Pt2Cu3 (P-3m1)

Pt2Cu3 was built from Pt2Al3 (P-3m1) by replacing Al by Cu.

Method
The geometry is from r2SCAN (VASP, 500 eV cutoff) under symmetry constraints. Single-point runs followed with all-electron WC (FLEUR). Values from the machine-learned potential SevenNet-0 follow a separate relaxation.

Computing times, on virtual CPUs of a shared server
Method | k-points | One run
r2SCAN (VASP) | 11×11×8 | not given
r2SCAN (GPAW) | 11×11×8 | 1.9 min on 8 CPUs
SevenNet-0 | n/a | 1 s on 1 CPU
One run is the wall time to compute the 5-atom cell from scratch, at fixed geometry with those k-points, plus any analysis of its bands, orbitals and charges, which differs between methods.

The density of states is a broadened average over interpolated bands, and can be 20% or more from the value at the Fermi level itself. The orbitals' densities at the program's own Fermi level add up to more than the r2SCAN density of states. Two such values in three are over 10% too low, and some by half.

Structure
The crystal is trigonal (P-3m1). Its primitive cell in JSON:
{"lattice_angstrom": [[4.1435, 0.0, 0.0], [-2.0718, 3.5884, 0.0], [0.0, 0.0, 5.0559]], "species": ["Cu", "Cu", "Cu", "Pt", "Pt"], "fractional": [[0.0, 0.0, 0.0], [0.3333, 0.6667, 0.6398], [0.6667, 0.3333, 0.3602], [0.3333, 0.6667, 0.1523], [0.6667, 0.3333, 0.8477]]}

Stability
At 0 K, r2SCAN finds no imaginary vibration at the zone centre, though SevenNet-0 finds almost no stiffness against one strain. In r2SCAN it is unstable against its elements.

Properties
Property | r2SCAN | SevenNet-0 | WC
Formation energy (eV/atom) | 0.086 | 0.089 | n/a
Volume per atom (Å³) | 15.04 | 15.52 | n/a
Density of states at E_F (states/eV per atom) | 0.65 | n/a | 0.75
Highest phonon at Γ (cm⁻¹) | 252 | 229 | n/a

It has no band gap in r2SCAN, and the states at the Fermi level are mainly Pt d and Cu d. Local-orbital AM05 in the program SIESTA disagrees on the formation energy, giving 0.244 eV/atom.